Relaxed structures: TiNbN2

A uniaxial stress strained TiNbN2 along [010]. Positive strain is tensile. Indices refer to the conventional cell of the ordered crystal (C2/m). On the cubic axes of the simpler crystal in which Ti and Nb aren't told apart, [010] is of the type <110>. The atoms and the rest of the lattice relaxed, so that the only stress is the imposed one.

TiNbN2 (C2/m), relaxed in PBEsol (Quantum ESPRESSO):
{"group": "C2/m", "cell": {"a": 10.047, "b": 3.033, "c": 5.294, "beta": 100.54}, "sites": [["N", "2a", 0, 0, 0], ["N", "2d", 0, 0.5, 0.5], ["N", "4i", 0.2449, 0.5, 0.2672], ["Nb", "4i", 0.1317, 0.5, 0.8762], ["Ti", "4i", 0.1245, 0, 0.38]]}

TiNbN2 (C2/m), relaxed in rSCAN (VASP):
{"group": "C2/m", "cell": {"a": 10.126, "b": 3.061, "c": 5.383, "beta": 100.92}, "sites": [["N", "2a", 0, 0, 0], ["N", "2d", 0, 0.5, 0.5], ["N", "4i", 0.2448, 0.5, 0.2762], ["Nb", "4i", 0.1365, 0.5, 0.8799], ["Ti", "4i", 0.1228, 0, 0.3748]]}

TiNbN2 (C2/m), relaxed in AM05 (SIESTA):
{"group": "C2/m", "cell": {"a": 10.055, "b": 3.035, "c": 5.305, "beta": 100.61}, "sites": [["N", "2a", 0, 0, 0], ["N", "2d", 0, 0.5, 0.5], ["N", "4i", 0.2449, 0.5, 0.2682], ["Nb", "4i", 0.1322, 0.5, 0.8769], ["Ti", "4i", 0.1241, 0, 0.3794]]}

TiNbN2 (C2/m), -1.5% uniaxial strain along [010], relaxed in PBEsol (Quantum ESPRESSO):
{"group": "C2/m", "cell": {"a": 10.11, "b": 2.987, "c": 5.314, "beta": 100.89}, "sites": [["N", "2a", 0, 0, 0], ["N", "2d", 0, 0.5, 0.5], ["N", "4i", 0.2445, 0.5, 0.2675], ["Nb", "4i", 0.1317, 0.5, 0.8759], ["Ti", "4i", 0.1237, 0, 0.38]]}

TiNbN2 (C2/m), -1.5% uniaxial strain along [010], relaxed in rSCAN (VASP):
{"group": "C2/m", "cell": {"a": 10.191, "b": 3.015, "c": 5.403, "beta": 101.23}, "sites": [["N", "2a", 0, 0, 0], ["N", "2d", 0, 0.5, 0.5], ["N", "4i", 0.2444, 0.5, 0.2765], ["Nb", "4i", 0.1363, 0.5, 0.8796], ["Ti", "4i", 0.1217, 0, 0.3742]]}

TiNbN2 (C2/m), -1.5% uniaxial strain along [010], relaxed in AM05 (SIESTA):
{"group": "C2/m", "cell": {"a": 10.122, "b": 2.989, "c": 5.325, "beta": 100.96}, "sites": [["N", "2a", 0, 0, 0], ["N", "2d", 0, 0.5, 0.5], ["N", "4i", 0.2443, 0.5, 0.2684], ["Nb", "4i", 0.1322, 0.5, 0.8764], ["Ti", "4i", 0.1233, 0, 0.3799]]}

TiNbN2 (C2/m), -0.75% uniaxial strain along [010], relaxed in PBEsol (Quantum ESPRESSO):
{"group": "C2/m", "cell": {"a": 10.076, "b": 3.01, "c": 5.304, "beta": 100.7}, "sites": [["N", "2a", 0, 0, 0], ["N", "2d", 0, 0.5, 0.5], ["N", "4i", 0.2448, 0.5, 0.2674], ["Nb", "4i", 0.1317, 0.5, 0.8761], ["Ti", "4i", 0.1241, 0, 0.3798]]}

TiNbN2 (C2/m), -0.75% uniaxial strain along [010], relaxed in rSCAN (VASP):
{"group": "C2/m", "cell": {"a": 10.157, "b": 3.038, "c": 5.393, "beta": 101.05}, "sites": [["N", "2a", 0, 0, 0], ["N", "2d", 0, 0.5, 0.5], ["N", "4i", 0.2446, 0.5, 0.2763], ["Nb", "4i", 0.1364, 0.5, 0.8797], ["Ti", "4i", 0.1223, 0, 0.3742]]}

TiNbN2 (C2/m), -0.75% uniaxial strain along [010], relaxed in AM05 (SIESTA):
{"group": "C2/m", "cell": {"a": 10.088, "b": 3.012, "c": 5.314, "beta": 100.77}, "sites": [["N", "2a", 0, 0, 0], ["N", "2d", 0, 0.5, 0.5], ["N", "4i", 0.2446, 0.5, 0.2683], ["Nb", "4i", 0.1322, 0.5, 0.8766], ["Ti", "4i", 0.1238, 0, 0.3796]]}

TiNbN2 (C2/m), +0.75% uniaxial strain along [010], relaxed in PBEsol (Quantum ESPRESSO):
{"group": "C2/m", "cell": {"a": 10.016, "b": 3.055, "c": 5.285, "beta": 100.4}, "sites": [["N", "2a", 0, 0, 0], ["N", "2d", 0, 0.5, 0.5], ["N", "4i", 0.2452, 0.5, 0.2671], ["Nb", "4i", 0.1317, 0.5, 0.8765], ["Ti", "4i", 0.1247, 0, 0.3797]]}

TiNbN2 (C2/m), +0.75% uniaxial strain along [010], relaxed in rSCAN (VASP):
{"group": "C2/m", "cell": {"a": 10.094, "b": 3.084, "c": 5.373, "beta": 100.77}, "sites": [["N", "2a", 0, 0, 0], ["N", "2d", 0, 0.5, 0.5], ["N", "4i", 0.245, 0.5, 0.2759], ["Nb", "4i", 0.1365, 0.5, 0.8798], ["Ti", "4i", 0.1233, 0, 0.375]]}

TiNbN2 (C2/m), +0.75% uniaxial strain along [010], relaxed in AM05 (SIESTA):
{"group": "C2/m", "cell": {"a": 10.027, "b": 3.057, "c": 5.296, "beta": 100.46}, "sites": [["N", "2a", 0, 0, 0], ["N", "2d", 0, 0.5, 0.5], ["N", "4i", 0.2451, 0.5, 0.268], ["Nb", "4i", 0.1322, 0.5, 0.8769], ["Ti", "4i", 0.1244, 0, 0.3796]]}

TiNbN2 (C2/m), +1.5% uniaxial strain along [010], relaxed in PBEsol (Quantum ESPRESSO):
{"group": "C2/m", "cell": {"a": 9.987, "b": 3.078, "c": 5.276, "beta": 100.27}, "sites": [["N", "2a", 0, 0, 0], ["N", "2d", 0, 0.5, 0.5], ["N", "4i", 0.2454, 0.5, 0.267], ["Nb", "4i", 0.1317, 0.5, 0.8765], ["Ti", "4i", 0.125, 0, 0.3797]]}

TiNbN2 (C2/m), +1.5% uniaxial strain along [010], relaxed in rSCAN (VASP):
{"group": "C2/m", "cell": {"a": 10.067, "b": 3.107, "c": 5.363, "beta": 100.65}, "sites": [["N", "2a", 0, 0, 0], ["N", "2d", 0, 0.5, 0.5], ["N", "4i", 0.2453, 0.5, 0.2758], ["Nb", "4i", 0.1366, 0.5, 0.8797], ["Ti", "4i", 0.1237, 0, 0.3746]]}

TiNbN2 (C2/m), +1.5% uniaxial strain along [010], relaxed in AM05 (SIESTA):
{"group": "C2/m", "cell": {"a": 9.997, "b": 3.08, "c": 5.286, "beta": 100.32}, "sites": [["N", "2a", 0, 0, 0], ["N", "2d", 0, 0.5, 0.5], ["N", "4i", 0.2453, 0.5, 0.2679], ["Nb", "4i", 0.1321, 0.5, 0.8769], ["Ti", "4i", 0.1248, 0, 0.3794]]}

TiNbN2 (C2/m), +1.5% uniaxial strain along [010], other dimensions held, relaxed in PBEsol (Quantum ESPRESSO):
{"group": "C2/m", "cell": {"a": 10.045, "b": 3.078, "c": 5.294, "beta": 100.55}, "sites": [["N", "2a", 0, 0, 0], ["N", "2d", 0, 0.5, 0.5], ["N", "4i", 0.2453, 0.5, 0.2668], ["Nb", "4i", 0.1318, 0.5, 0.8763], ["Ti", "4i", 0.1251, 0, 0.3798]]}

TiNbN2 (C2/m), +1.5% uniaxial strain along [010], other dimensions held, relaxed in rSCAN (VASP):
{"group": "C2/m", "cell": {"a": 10.125, "b": 3.107, "c": 5.383, "beta": 100.91}, "sites": [["N", "2a", 0, 0, 0], ["N", "2d", 0, 0.5, 0.5], ["N", "4i", 0.2452, 0.5, 0.2757], ["Nb", "4i", 0.1368, 0.5, 0.8795], ["Ti", "4i", 0.1237, 0, 0.3746]]}

TiNbN2 (C2/m), +1.5% uniaxial strain along [010], other dimensions held, relaxed in AM05 (SIESTA):
{"group": "C2/m", "cell": {"a": 10.056, "b": 3.08, "c": 5.305, "beta": 100.61}, "sites": [["N", "2a", 0, 0, 0], ["N", "2d", 0, 0.5, 0.5], ["N", "4i", 0.2452, 0.5, 0.2678], ["Nb", "4i", 0.1323, 0.5, 0.8767], ["Ti", "4i", 0.1248, 0, 0.3795]]}
